Crystal record: Mn2CoPt2Fe3 (Amm2)

Mn2CoPt2Fe3 was derived from Mn2CoPt2Ni3 (Amm2; itself made from MnNi3 by substitution) by replacing Ni by Fe.

r2SCAN: meta-GGA DFT (VASP), gave the structure
PBEsol: plane-wave DFT (VASP), relaxed for itself
PET-OMat-S: machine-learned potential, relaxed for itself

Computing times, on virtual CPUs of a shared Intel Xeon server
Method | k-points | One run
r2SCAN (VASP) | 10×7×7 | not given
PBEsol (VASP) | 10×7×7 | not given
PET-OMat-S | n/a | under 1 s on 1 CPU
PBEsol+DMFT (w2dynamics) | 8×8×8 | 14 min on 16 CPUs
One run is the wall time to compute the 8-atom cell from scratch, at fixed geometry with those k-points, plus any analysis of its bands, orbitals and charges, which differs between methods. DMFT's k-points and times are for primitive cells, which can have fewer atoms, and one run covers its bands and all the iterations of its loop.

The cell's proportions changed by 39% as it relaxed. r2SCAN tends to overstate a metal's moments. The formation energy's elemental references include antiferromagnetic fcc Mn. The density of states is a broadened average over interpolated bands, and can be 20% or more from the value at the Fermi level itself. Bulk Mn2CoPt2Fe3 was computed with parallel spins. At its relaxed geometry under PBEsol, one antiparallel start ends about 155 meV per magnetic atom higher, and no other order was tried.

Property | r2SCAN | PBEsol | PET-OMat-S
Formation energy (eV/atom) | −0.301 | −0.034 | −0.107
Spin moment per atom (μB) | 2.39 | 2.21 | n/a
Volume per atom (Å³) | 13.33 | 12.71 | 13.33
Bulk modulus (GPa) | n/a | n/a | 154
Density of states at E_F (states/eV per atom) | 0.34 | 0.78 | n/a

It has no band gap in r2SCAN. Dynamical mean-field theory (PBEsol+DMFT in w2dynamics; U = 7.3 eV and J = 0.88 eV on Co d; U = 6.6 eV and J = 0.82 eV on Fe d; U = 6 eV and J = 0.76 eV on Mn d) describes the paramagnet at 600 K. Such results depend on U and J. The paramagnet is a bad metal, in which d electrons of Mn and Fe scatter too strongly to form quasiparticles, so it has no mass enhancement. It has unscreened d moments of up to 3.7 μB.

At 0 K, PET-OMat-S finds no imaginary vibration in a supercell of 64 atoms.

The crystal is orthorhombic (Amm2). Its primitive cell in extended XYZ format, in Å:
8
Lattice="4.1743 0 0 0 3.0001 4.259 0 -3.0001 4.259" pbc="T T T"
Mn 0 -1.425 6.409
Mn 0 1.425 6.409
Co 2.087 0 6.365
Fe 0 0 0.034
Fe 2.087 -1.599 4.228
Fe 2.087 1.599 4.228
Pt 2.087 0 2.139
Pt 0 0 4.261